Crystal record: MnFeAlGaF10 (Cm)

This crystal was derived from MnFeGa2F10 (C2/m; itself made from FeAlF5 by substitution) by replacing 50% of the Ga by Al in an ordered pattern.

How was it computed?
PBE: plane-wave DFT (our DFT code), gave the structure
HSE06: hybrid DFT (our DFT code), at the PBE geometry

Computing times, on virtual CPUs of a shared Intel Xeon (Granite Rapids) server
Method | k-points | One run
PBE (our DFT code) | 7×7×3 | 1.9 min on 4 CPUs
r2SCAN+rVV10 (our DFT code) | 7×7×3 | 1.9 min on 6 CPUs
HSE06 (our DFT code) | 4×4×2 | 2.8 min on 6 CPUs
One run is the wall time to compute the 14-atom cell from scratch, at fixed geometry with those k-points, plus any analysis of its bands, orbitals and charges, which differs between methods.

The formation energy's elemental references include antiferromagnetic fcc Mn. Bulk MnFeAlGaF10 was computed with parallel spins. At its relaxed geometry under PBE, one antiparallel start ends within 15 meV per magnetic atom, so the true order is left open.

Where are the atoms?
Monoclinic, Cm (No. 8), with a = 9.958 Å, b = 3.713 Å, c = 9.987 Å, β = 100.4°
F 2a (0.893, 0, 0.395), 2a (0.604, 0, 0.110), 2a (0.865, 0, 0.134), 2a (0.629, 0, 0.371), 2a (0.246, 0, 0.252), 2a (0.400, 0, 0.901), 2a (0.103, 0, 0.594), 2a (0.379, 0, 0.624), 2a (0.125, 0, 0.870), 2a (0.758, 0, 0.749)
Mn 2a (0.999, 0, 0.005)
Fe 2a (0.500, 0, 0.494)
Al 2a (0.749, 0, 0.253)
Ga 2a (0.250, 0, 0.747)

What does the calculation predict?
Method | Band gap (eV) | Formation energy (eV/atom) | Spin moment per atom (μB) | Volume per atom (Å³)
PBE | 0.68 | −2.638 | 0.64 | 12.97
HSE06 | 3.81 | n/a | 0.64 | n/a

In PBE the valence edge is mainly Fe d; the conduction edge is mainly Fe d. r2SCAN+rVV10 in our DFT code disagrees on the volume per atom, giving 11.95 Å³. Local-orbital PBEsol in the program SIESTA disagrees on the volume per atom, giving 12.04 Å³.

What is known of its stability?
At 0 K, PBE finds no imaginary vibration at the zone centre, though the machine-learned potential SevenNet-l3i5 finds it unstable, with imaginary vibration in a supercell of 56 atoms (down to 67i cm⁻¹). Its PBE energy of mixing from MnFeGa2F10 and MnFeAl2F10 in the C2/m structure is +4 meV/atom.